Tetragonal W2GeSi3 from first principles

The starting structure is that of WSi2 (I4/mmm), with 1/4 of the Si replaced by Ge in one ordered arrangement.

Method
The geometry is from r2SCAN (our DFT code, 500 eV cutoff) under symmetry constraints. Values from the hybrid HSE06 (our DFT code) follow a separate relaxation.

Computing times, on virtual CPUs of a shared AMD EPYC server
Method | k-points | One run
r2SCAN (our DFT code) | 8×8×5 | 53 s on 1 CPU
SCAN (VASP) | 8×8×5 | not given
HSE06 (our DFT code) | 8×8×5 | 37 s on 8 CPUs
One run is the wall time to compute the 12-atom cell from scratch, at fixed geometry with those k-points, plus any analysis of its bands, orbitals and charges, which differs between methods.

The resistivity is only the part that phonons cause in a perfect, ordered crystal, by the Boltzmann equation with harmonic phonons and no thermal expansion. In tests, half of 74 compounds measured 1.1 to 2 times r2SCAN's value, or 1.2 to 2.1 times PBEsol's, in part from their defects. A quarter measured more, carbides often several times as much, and a few about a third less than was computed. Spin-orbit coupling is left out, and can matter with W: in tests with Ta, W, Re, Ir and Pt, leaving it out put the resistivity 4 to 36% low. The mean over directions is the inverse of the mean conductivity, and is near a polycrystal's value. HSE06 tends to make a metal's bands too wide and its moments too large, so a GGA is often nearer to measurement.

Structure
data_W2GeSi3
_symmetry_space_group_name_H-M 'P4/mmm'
_symmetry_Int_Tables_number 123
_cell_length_a 4.584
_cell_length_b 4.584
_cell_length_c 7.894
_cell_angle_alpha 90
_cell_angle_beta 90
_cell_angle_gamma 90
loop_
_atom_site_label
_atom_site_fract_x
_atom_site_fract_y
_atom_site_fract_z
Si1 0 0.5 0.3376
Si2 0 0 0.1637
Ge1 0.5 0.5 0.1681
W1 0 0.5 0
W2 0 0 0.5
W3 0.5 0.5 0.5

Properties
Property | r2SCAN | HSE06
Formation energy (eV/atom) | −0.179 | −0.243
Volume per atom (Å³) | 13.82 | 13.75
Resistivity from phonons at 300 K (mean over directions), in μΩ cm | 13.0 | n/a

It has no band gap in r2SCAN, and the states at the Fermi level are mainly W d. It has none in HSE06 either.

Stability
At 0 K, r2SCAN finds no imaginary vibration in a supercell of 216 atoms.